Relaxed structures: WSe2

In WSe2, one W atom in 12 (site 1 of 3) was replaced by Mo, Ta or Bi. All runs used one cell of 36 atoms, in which the atoms and the lattice relaxed.

Mo substituting for W (site 1 of 3) in WSe2 (P-6m2), 1 in 12, relaxed in r2SCAN+rVV10:
{"group": "P-62m", "cell": {"a": 5.722, "c": 26.48}, "sites": [["Mo", "1a", 0, 0, 0], ["Se", "2e", 0, 0, 0.4372], ["Se", "4h", "1/3", "2/3", 0.4372], ["Se", "6i", 0, 0.3337, 0.0627], ["Se", "6i", 0, 0.6667, 0.3144], ["Se", "6i", 0, 0.6667, 0.1887], ["W", "2c", "1/3", "2/3", 0], ["W", "2e", 0, 0, 0.2515], ["W", "3g", 0, "1/3", 0.5], ["W", "4h", "1/3", "2/3", 0.2515]]}

Mo substituting for W (site 1 of 3) in WSe2 (P-6m2), 1 in 12, relaxed in rVV10:
{"group": "P-62m", "cell": {"a": 5.814, "c": 26.437}, "sites": [["Mo", "1a", 0, 0, 0], ["Se", "2e", 0, 0, 0.4359], ["Se", "4h", "1/3", "2/3", 0.4359], ["Se", "6i", 0, 0.3333, 0.1871], ["Se", "6i", 0, 0.3333, 0.3153], ["Se", "6i", 0, 0.6664, 0.064], ["W", "2c", "1/3", "2/3", 0], ["W", "2e", 0, 0, 0.2511], ["W", "3g", 0, 0.6667, 0.5], ["W", "4h", "1/3", "2/3", 0.2511]]}

Ta substituting for W (site 1 of 3) in WSe2 (P-6m2), 1 in 12, spin-polarized, relaxed in r2SCAN+rVV10:
{"group": "P-62m", "cell": {"a": 5.749, "c": 26.252}, "sites": [["Se", "2e", 0, 0, 0.4369], ["Se", "4h", "1/3", "2/3", 0.4369], ["Se", "6i", 0, 0.3386, 0.0635], ["Se", "6i", 0, 0.6666, 0.3136], ["Se", "6i", 0, 0.6668, 0.1873], ["Ta", "1a", 0, 0, 0], ["W", "2c", "1/3", "2/3", 0], ["W", "2e", 0, 0, 0.2504], ["W", "3g", 0, 0.3333, 0.5], ["W", "4h", "1/3", "2/3", 0.2504]]}

Ta substituting for W (site 1 of 3) in WSe2 (P-6m2), 1 in 12, spin-polarized, relaxed in rVV10:
{"group": "P-62m", "cell": {"a": 5.841, "c": 26.23}, "sites": [["Se", "2e", 0, 0, 0.4356], ["Se", "4h", "1/3", "2/3", 0.4356], ["Se", "6i", 0, 0.3382, 0.0646], ["Se", "6i", 0, 0.6666, 0.3148], ["Se", "6i", 0, 0.6668, 0.186], ["Ta", "1a", 0, 0, 0], ["W", "2c", "1/3", "2/3", 0], ["W", "2e", 0, 0, 0.2504], ["W", "3g", 0, 0.3333, 0.5], ["W", "4h", "1/3", "2/3", 0.2503]]}

Bi substituting for W (site 1 of 3) in WSe2 (P-6m2), 1 in 12, relaxed in r2SCAN+rVV10:
{"group": "P-62m", "cell": {"a": 5.833, "c": 26.287}, "sites": [["Bi", "1a", 0, 0, 0], ["Se", "2e", 0, 0, 0.4376], ["Se", "4h", "1/3", "2/3", 0.4376], ["Se", "6i", 0, 0.3765, 0.066], ["Se", "6i", 0, 0.6663, 0.3151], ["Se", "6i", 0, 0.6674, 0.1902], ["W", "2c", "1/3", "2/3", 0], ["W", "2e", 0, 0, 0.2527], ["W", "3g", 0, 0.3333, 0.5], ["W", "4h", "1/3", "2/3", 0.2525]]}

Bi substituting for W (site 1 of 3) in WSe2 (P-6m2), 1 in 12, relaxed in rVV10:
{"group": "P-62m", "cell": {"a": 5.932, "c": 26.23}, "sites": [["Bi", "1a", 0, 0, 0], ["Se", "2e", 0, 0, 0.4364], ["Se", "4h", "1/3", "2/3", 0.4364], ["Se", "6i", 0, 0.3778, 0.0675], ["Se", "6i", 0, 0.6662, 0.3165], ["Se", "6i", 0, 0.6676, 0.1891], ["W", "2c", "1/3", "2/3", 0], ["W", "2e", 0, 0, 0.253], ["W", "3g", 0, 0.3333, 0.5], ["W", "4h", "1/3", "2/3", 0.2527]]}
